W2Nb2CN3 (Amm2)

This crystal was modelled from Ta2Nb2CN3 (Amm2; itself made from NbN by substitution) by replacing Ta by W.

Method
Our DFT code relaxed the cell in r2SCAN, with our DFT code's soft PAW datasets, plane waves to 500 eV, Gaussian smearing of 0.1 eV. A copy was also relaxed with PBEsol (our DFT code).

Computing times, on virtual CPUs of a shared AMD EPYC server
Method | k-points | One run
r2SCAN (our DFT code) | 12×7×7 | 64 s on 1 CPU
PBEsol (our DFT code) | 12×7×7 | 54 s on 1 CPU
r2SCAN+rVV10 (VASP) | 12×7×7 | not given
HSE06 (our DFT code) | 10×6×6 | 1.7 min on 4 CPUs
HISS (our DFT code) | 10×6×6 | 83 s on 4 CPUs
One run is the wall time to compute the 8-atom cell from scratch, at fixed geometry with those k-points, plus any analysis of its bands, orbitals and charges, which differs between methods.

The formation energy's elemental references include diamond-cubic C. The resistivity is only the part that phonons cause in a perfect, ordered crystal, by the Boltzmann equation with harmonic phonons and no thermal expansion. In tests, half of 74 compounds measured 1.1 to 2 times r2SCAN's value, or 1.2 to 2.1 times PBEsol's, in part from their defects. A quarter measured more, carbides often several times as much, and a few about a third less than was computed. Spin-orbit coupling is left out, and can matter with W: in tests with Ta, W, Re, Ir and Pt, leaving it out put the resistivity 4 to 36% low. The mean over directions is the inverse of the mean conductivity, and is near a polycrystal's value.

Structure
data_W2Nb2CN3
_symmetry_space_group_name_H-M 'Amm2'
_symmetry_Int_Tables_number 38
_cell_length_a 2.846
_cell_length_b 5.847
_cell_length_c 10.153
_cell_angle_alpha 90
_cell_angle_beta 90
_cell_angle_gamma 90
loop_
_atom_site_label
_atom_site_fract_x
_atom_site_fract_y
_atom_site_fract_z
C1 0 0 0.6631
N1 0 0.2484 0.4199
N2 0 0 0.1643
Nb1 0.5 0 0.8337
Nb2 0.5 0 0.3336
W1 0.5 0.2515 0.0828

Stability
At 0 K, r2SCAN finds no imaginary vibration in a supercell of 160 atoms.

Properties
Formation energy (eV/atom): r2SCAN gives −0.796, PBEsol gives −0.826
Volume per atom (Å³): r2SCAN gives 10.56, PBEsol gives 10.39
Resistivity from phonons at 300 K (mean over directions), in μΩ cm: r2SCAN gives 17.6, PBEsol gives 15.6
Bulk modulus (GPa): PBEsol gives 374

It has no band gap in r2SCAN, and the states at the Fermi level are mainly W d and Nb d. It has none in HSE06 or HISS either. The machine-learned potential MACE-MPA-0 disagrees on the formation energy, giving −0.518 eV/atom.